Relaxed structures: Ca3PtAl3Sn2

Films of Ca3PtAl3Sn2 with (10-10) faces were cut to different thicknesses. Each has the bulk's composition, and bare surfaces. Indices refer to the conventional cell of the ordered crystal (P-62m). The in-plane lattice was held at the bulk's, and all atoms relaxed.

Ca3PtAl3Sn2 (P-62m), relaxed in PBEsol:
{"group": "P-62m", "cell": {"a": 7.224, "c": 4.379}, "sites": [["Al", "3g", 0, 0.2207, 0.5], ["Ca", "3f", 0, 0.5896, 0], ["Pt", "1a", 0, 0, 0], ["Sn", "2d", "1/3", "2/3", 0.5]]}

The (10-10) surface of Ca3PtAl3Sn2 (P-62m), 6.3 Å film, relaxed in r2SCAN:
9
Lattice="7.2776 0 0 0 4.4211 0 0 0 18.1354" pbc="T T F"
Ca 2.25 0 6.49
Sn 7.142 2.211 6.643
Al 4.5 2.211 7.754
Pt 3.594 0 9.068
Ca 6.658 0 9.068
Al 1.992 2.211 9.068
Al 4.5 2.211 10.382
Sn 7.142 2.211 11.492
Ca 2.25 0 11.645

The (10-10) surface of Ca3PtAl3Sn2 (P-62m), 6.3 Å film, relaxed in PBEsol:
9
Lattice="7.2237 0 0 0 4.3792 0 0 0 18.1354" pbc="T T F"
Ca 2.243 0 6.509
Sn 7.106 2.19 6.668
Al 4.462 2.19 7.75
Pt 3.563 0 9.068
Ca 6.608 0 9.068
Al 1.937 2.19 9.068
Al 4.462 2.19 10.385
Sn 7.106 2.19 11.467
Ca 2.243 0 11.627

The (10-10) surface of Ca3PtAl3Sn2 (P-62m), 12.5 Å film, relaxed in r2SCAN:
18
Lattice="7.2776 0 0 0 4.4211 0 0 0 24.3922" pbc="T T F"
Ca 2.252 0 6.489
Sn 7.237 2.211 6.741
Al 4.535 2.211 7.846
Pt 3.622 0 9.045
Ca 6.646 0 8.997
Al 1.992 2.211 8.968
Al 4.387 2.211 10.49
Sn 7.24 2.211 11.159
Ca 2.116 0 11.596
Ca 5.755 0 12.796
Sn 3.602 2.211 13.233
Al 0.748 2.211 13.902
Pt 7.261 0 15.347
Ca 3.007 0 15.395
Al 5.631 2.211 15.424
Al 0.896 2.211 16.547
Sn 3.598 2.211 17.651
Ca 5.891 0 17.903

The (10-10) surface of Ca3PtAl3Sn2 (P-62m), 12.5 Å film, relaxed in PBEsol:
18
Lattice="7.2237 0 0 0 4.3792 0 0 0 24.3922" pbc="T T F"
Ca 2.256 0 6.532
Sn 7.187 2.19 6.768
Al 4.503 2.19 7.854
Ca 6.598 0 9.01
Al 1.962 2.19 8.994
Pt 3.593 0 9.08
Al 4.354 2.19 10.508
Sn 7.184 2.19 11.156
Ca 2.093 0 11.615
Ca 5.705 0 12.777
Sn 3.572 2.19 13.236
Al 0.742 2.19 13.884
Pt 7.205 0 15.312
Ca 2.986 0 15.382
Al 5.574 2.19 15.398
Al 0.891 2.19 16.538
Sn 3.575 2.19 17.624
Ca 5.868 0 17.86

The (10-10) surface of Ca3PtAl3Sn2 (P-62m), 18.8 Å film, relaxed in r2SCAN:
27
Lattice="7.2776 0 0 0 4.4211 0 0 0 30.649" pbc="T T F"
Ca 2.246 0 6.47
Sn 7.226 2.211 6.705
Al 4.536 2.211 7.829
Pt 3.624 0 9.03
Ca 6.657 0 8.971
Al 1.992 2.211 8.957
Al 4.405 2.211 10.47
Sn 7.256 2.211 11.129
Ca 2.106 0 11.603
Ca 5.793 0 12.766
Sn 3.623 2.211 13.216
Al 0.785 2.211 13.936
Pt 0.001 0 15.324
Ca 2.973 0 15.324
Al 5.69 2.211 15.324
Al 0.785 2.211 16.713
Sn 3.623 2.211 17.433
Ca 5.793 0 17.883
Ca 2.106 0 19.046
Sn 7.256 2.211 19.52
Al 4.405 2.211 20.179
Pt 3.624 0 21.619
Ca 6.657 0 21.678
Al 1.992 2.211 21.692
Al 4.536 2.211 22.82
Sn 7.226 2.211 23.944
Ca 2.246 0 24.179

The (10-10) surface of Ca3PtAl3Sn2 (P-62m), 18.8 Å film, relaxed in PBEsol:
27
Lattice="7.2237 0 0 0 4.3792 0 0 0 30.649" pbc="T T F"
Ca 2.256 0 6.532
Sn 7.182 2.19 6.757
Al 4.506 2.19 7.854
Ca 6.612 0 9.008
Al 1.964 2.19 9.002
Pt 3.598 0 9.086
Al 4.375 2.19 10.506
Sn 7.202 2.19 11.153
Ca 2.087 0 11.636
Ca 5.742 0 12.773
Sn 3.592 2.19 13.236
Al 0.778 2.19 13.937
Ca 2.947 0 15.324
Pt 7.217 0 15.324
Al 5.63 2.19 15.324
Al 0.778 2.19 16.712
Sn 3.592 2.19 17.413
Ca 5.742 0 17.876
Ca 2.087 0 19.013
Sn 7.202 2.19 19.496
Al 4.375 2.19 20.143
Pt 3.598 0 21.563
Ca 6.612 0 21.641
Al 1.964 2.19 21.647
Al 4.506 2.19 22.795
Sn 7.182 2.19 23.892
Ca 2.256 0 24.117
